Relaxed structures: Cs2SnHg2Te4

Films of Cs2SnHg2Te4 with (010) faces were cut to different thicknesses. Each has the bulk's composition, and bare surfaces. Indices refer to the conventional cell of the ordered crystal (C2/m). The in-plane lattice was held at the bulk's, and all atoms relaxed.

The (010) surface of Cs2SnHg2Te4 (C2/m), 7.0 Å film, relaxed in HSE06:
27
Lattice="16.8417 -0.0033 0 -1.8131 8.766 0 0 0 17.6951" pbc="T T F"
Cs 13.283 8.506 4.82
Te 12.72 4.416 5.175
Hg 15.269 5.136 6.027
Cs 3.446 8.299 5.991
Te -0.287 7.497 6.219
Te 4.467 4.435 6.458
Te -0.26 2.627 6.856
Hg 11.085 5.748 6.896
Hg 2.45 2.733 7.137
Te 8.295 5.574 7.348
Sn 6.814 3.064 7.414
Te 11.853 7.924 8.497
Cs 13.394 2.936 8.705
Sn 0 0 8.848
Cs 1.635 5.826 8.99
Te 3.176 0.838 9.198
Te 6.734 3.189 10.347
Sn 8.215 5.698 10.281
Hg 12.578 6.03 10.558
Hg 3.943 3.014 10.799
Te 15.289 6.136 10.839
Te 10.562 4.328 11.237
Te 15.316 1.266 11.476
Cs 11.583 0.464 11.704
Hg -0.241 3.626 11.669
Te 2.308 4.347 12.52
Cs 1.746 0.257 12.875

The (010) surface of Cs2SnHg2Te4 (C2/m), 7.0 Å film, relaxed in PBEsol:
27
Lattice="16.4855 -0.0017 0 -1.7739 8.5454 0 0 0 17.6951" pbc="T T F"
Cs 13.037 8.302 4.901
Te 12.487 4.338 5.162
Hg 14.999 5.062 6.051
Cs 3.506 8.033 6.053
Te -0.161 7.392 6.278
Te 4.446 4.185 6.387
Hg 10.871 5.671 6.889
Te -0.294 2.57 6.962
Hg 2.426 2.524 7.113
Te 8.095 5.395 7.27
Sn 6.717 2.85 7.515
Te 11.556 7.845 8.491
Cs 13.059 3.03 8.748
Sn 0 0 8.848
Cs 1.653 5.514 8.947
Te 3.156 0.699 9.204
Sn 7.994 5.694 10.18
Te 6.616 3.149 10.425
Hg 12.285 6.02 10.582
Te 15.006 5.974 10.733
Hg 3.841 2.873 10.806
Te 10.266 4.359 11.308
Te 14.873 1.152 11.417
Cs 11.206 0.511 11.642
Hg -0.288 3.482 11.644
Te 2.225 4.205 12.533
Cs 1.675 0.241 12.794

The (010) surface of Cs2SnHg2Te4 (C2/m), 7.0 Å film, relaxed in r2SCAN:
27
Lattice="16.8079 0.0437 0 -1.7851 8.736 0 0 0 17.6951" pbc="T T F"
Cs 13.253 8.568 4.828
Te 12.728 4.414 5.15
Hg 15.239 5.213 6.02
Cs 3.514 8.289 6.025
Te -0.233 7.498 6.202
Te 4.521 4.314 6.402
Te -0.251 2.642 6.928
Hg 11.122 5.78 6.888
Hg 2.475 2.66 7.132
Te 8.309 5.547 7.298
Sn 6.872 3.01 7.464
Te 11.832 7.995 8.451
Sn 0 0 8.848
Cs 13.359 3.066 8.752
Cs 1.664 5.714 8.943
Te 3.191 0.785 9.245
Sn 8.151 5.769 10.231
Te 6.714 3.233 10.397
Hg 12.548 6.12 10.563
Hg 3.901 3 10.807
Te 15.274 6.138 10.767
Te 10.501 4.465 11.293
Te 15.255 1.281 11.493
Cs 11.509 0.491 11.67
Hg -0.216 3.566 11.675
Te 2.295 4.365 12.545
Cs 1.77 0.211 12.867
